Relaxed structures: BN

One point defect at a time was put into BN: N vacancy; B vacancy. The perfect cell has 48 atoms. Its lattice was held, and the atoms relaxed.

A neutral B vacancy in BN (P63mc), 48-atom cell, spin-polarized, relaxed in r2SCAN:
{"group": "R3", "cell": {"a": 8.813, "c": 12.623}, "sites": [["B", "3a", 0, 0, 0.3325], ["B", "3a", 0, 0, 0.666], ["B", "9b", 0.0001, 0.3332, 0.8335], ["B", "9b", 0.0001, 0.8335, 0.5], ["B", "9b", 0.0001, 0.4995, 0], ["B", "9b", 0.0014, 0.4999, 0.6664], ["B", "9b", 0.166, 0.6667, 0.8327], ["B", "9b", 0.1666, 0.6667, 0.501], ["B", "9b", 0.1668, 0.3348, 0.6662], ["N", "3a", 0, 0, 0.2068], ["N", "3a", 0, 0, "13/24"], ["N", "3a", 0, 0, 0.8647], ["N", "9b", 0, 0.8183, 0.0454], ["N", "9b", 0.0004, 0.3336, 0.7087], ["N", "9b", 0.0005, 0.4999, 0.5423], ["N", "9b", 0.0008, 0.8347, 0.375], ["N", "9b", 0.1665, 0.3338, 0.2088], ["N", "9b", 0.1667, 0.8333, 0.5418], ["N", "9b", 0.1668, 0.166, 0.7078]]}
